Relaxed structures: HfSnS4

One point defect at a time was put into HfSnS4: S vacancy (site 2 of 4); Hf vacancy. The perfect cell has 36 atoms. Its lattice was held, and the atoms relaxed.

A neutral S vacancy (site 2 of 4) in HfSnS4 (P-3m1), 36-atom cell, relaxed in r2SCAN+D3(BJ) (VASP):
{"group": "P31m", "cell": {"a": 6.302, "c": 23.625}, "sites": [["Hf", "3c", 0, 0.3335, 0.1229], ["Hf", "3c", 0, 0.3868, 0.8795], ["S", "1a", 0, 0, 0.0625], ["S", "1a", 0, 0, 0.3114], ["S", "1a", 0, 0, 0.5651], ["S", "2b", "1/3", "2/3", 0.0621], ["S", "2b", "1/3", "2/3", 0.3114], ["S", "2b", "1/3", "2/3", 0.5656], ["S", "2b", "1/3", "2/3", 0.8132], ["S", "3c", 0, 0.6666, 0.1831], ["S", "3c", 0, 0.6666, 0.4359], ["S", "3c", 0, 0.6681, 0.6901], ["S", "3c", 0, 0.7022, 0.9345], ["Sn", "3c", 0, 0.3328, 0.6275], ["Sn", "3c", 0, 0.3333, 0.3736]]}

A neutral S vacancy (site 2 of 4) in HfSnS4 (P-3m1), 36-atom cell, relaxed in rev-vdW-DF2 (VASP):
{"group": "P31m", "cell": {"a": 6.319, "c": 23.423}, "sites": [["Hf", "3c", 0, 0.3336, 0.1228], ["Hf", "3c", 0, 0.3864, 0.8797], ["S", "1a", 0, 0, 0.0614], ["S", "1a", 0, 0, 0.3095], ["S", "1a", 0, 0, 0.5633], ["S", "2b", "1/3", "2/3", 0.0608], ["S", "2b", "1/3", "2/3", 0.3095], ["S", "2b", "1/3", "2/3", 0.5638], ["S", "2b", "1/3", "2/3", 0.8124], ["S", "3c", 0, 0.6666, 0.4375], ["S", "3c", 0, 0.6667, 0.184], ["S", "3c", 0, 0.6684, 0.6918], ["S", "3c", 0, 0.7019, 0.9359], ["Sn", "3c", 0, 0.3327, 0.6274], ["Sn", "3c", 0, 0.3334, 0.3735]]}

A neutral Hf vacancy in HfSnS4 (P-3m1), 36-atom cell, relaxed in r2SCAN+D3(BJ) (VASP):
35
Lattice="0 6.3024 0 -5.4581 -3.1512 0 0 0 23.6249" pbc="T T T"
S -2.011 0.915 1.516
S -3.838 4.059 1.534
S -0.185 4.059 1.515
Hf -2.009 3.011 2.947
Hf -0.192 6.163 2.944
Hf -3.829 -0.138 2.95
S -3.826 1.963 4.371
S -0.19 1.964 4.372
S -2.005 5.114 4.37
S -3.642 -2.095 7.384
S -1.822 1.056 7.385
S -0.003 4.208 7.385
Sn -5.453 -3.14 8.853
Sn -3.634 0.011 8.853
Sn -1.815 3.163 8.853
S -5.446 -1.034 10.321
S -1.808 -1.034 10.321
S -3.627 2.118 10.321
S -3.48 -1.954 13.342
S -5.297 1.189 13.325
S -1.665 1.195 13.324
Sn -5.295 -3.004 14.792
Sn -3.475 0.155 14.805
Sn -1.65 3.295 14.799
S -5.301 -0.892 16.273
S -1.625 -0.886 16.26
S -3.468 2.244 16.272
S -3.266 -1.748 18.976
S -5.177 1.375 19.69
S -1.262 1.037 19.911
Hf -2.026 3.311 20.617
Hf -3.503 -0.181 20.759
S -4.269 2.092 21.464
S -0.354 1.753 21.684
S -2.266 4.877 22.399

A neutral Hf vacancy in HfSnS4 (P-3m1), 36-atom cell, relaxed in rev-vdW-DF2 (VASP):
35
Lattice="0 6.3193 0 -5.4726 -3.1596 0 0 0 23.4228" pbc="T T T"
S -2.019 0.933 1.47
S -3.849 4.084 1.489
S -0.187 4.083 1.469
Hf -3.84 -0.124 2.918
Hf -2.015 3.033 2.915
Hf -0.195 6.193 2.909
S -2.011 5.143 4.35
S -3.839 1.983 4.351
S -0.192 1.983 4.351
S -3.653 -2.106 7.283
S -1.83 1.052 7.285
S -0.005 4.213 7.285
Sn -5.468 -3.154 8.78
Sn -3.644 0.005 8.781
Sn -1.82 3.166 8.78
S -5.459 -1.042 10.276
S -1.811 -1.042 10.276
S -3.635 2.12 10.275
S -3.482 -1.972 13.203
S -5.303 1.173 13.182
S -1.668 1.181 13.181
Sn -5.302 -3.027 14.673
Sn -3.476 0.142 14.698
Sn -1.646 3.288 14.684
S -5.313 -0.907 16.187
S -1.613 -0.899 16.176
S -3.467 2.237 16.187
S -3.305 -1.726 18.787
S -5.205 1.358 19.473
S -1.25 1.029 19.731
Hf -2.06 3.309 20.417
Hf -3.494 -0.156 20.587
S -4.309 2.121 21.27
S -0.355 1.788 21.529
S -2.255 4.876 22.216
